Triclinic Be2SnSiPAs3 from first principles

This crystal was derived from Be2Sn2PAs3 (C2) by replacing 50% of the Sn by Pb in an ordered pattern, then replacing Pb by Si.

We optimised the atoms and lattice with plane-wave HSE06 in VASP. For comparison we relaxed it with r2SCAN (VASP) and the machine-learned potential PET-OMat-S.

Computing times, on virtual CPUs of a shared AMD EPYC server
Method | k-points | One run
HSE06 (VASP) | 3×3×3 | 6.9 min on 16 CPUs
r2SCAN (VASP) | 7×7×7 | 2.5 min on 12 CPUs
PET-OMat-S | n/a | under 1 s on 1 CPU
One run is the wall time to compute the 8-atom cell from scratch, at fixed geometry with those k-points, plus any analysis of its bands, orbitals and charges, which differs between methods. Semilocal runs correct the energies, forces and stresses of HSE06 (VASP) for a coarse k-mesh, and a single run's time leaves them out.

The formation energy's elemental references include orthorhombic P. The HSE06 k-mesh is coarse, which can put its gap about 0.05 eV off.

data_Be2SnSiPAs3
_symmetry_space_group_name_H-M 'P1'
_symmetry_Int_Tables_number 1
_cell_length_a 5.404
_cell_length_b 5.405
_cell_length_c 6.622
_cell_angle_alpha 113.93
_cell_angle_beta 114.07
_cell_angle_gamma 90.05
loop_
_atom_site_label
_atom_site_fract_x
_atom_site_fract_y
_atom_site_fract_z
Be1 0.1368 0.8774 0.7558
Be2 0.8636 0.1217 0.2431
P1 0.5128 0.2059 0.9852
As1 0.9726 0.7688 0.9861
As2 0.2211 0.4799 0.5146
As3 0.7924 0.0203 0.5142
Si1 0.6215 0.3628 0.7536
Sn1 0.3791 0.6107 0.2474

Property | Method and value
Band gap (eV) | HSE06 gives 1.36, r2SCAN gives 0.95
Formation energy (eV/atom) | HSE06 gives −0.292, r2SCAN gives −0.284, PET-OMat-S gives −0.214
Volume per atom (Å³) | HSE06 gives 19.77, r2SCAN gives 19.97, PET-OMat-S gives 20.33
Bulk modulus (GPa) | PET-OMat-S gives 69

In HSE06 the gap is indirect; the valence edge is mainly As p. PBEsol in the program VASP disagrees on the band gap, giving 0.54 eV.

At 0 K, PET-OMat-S finds no imaginary vibration in a supercell of 64 atoms.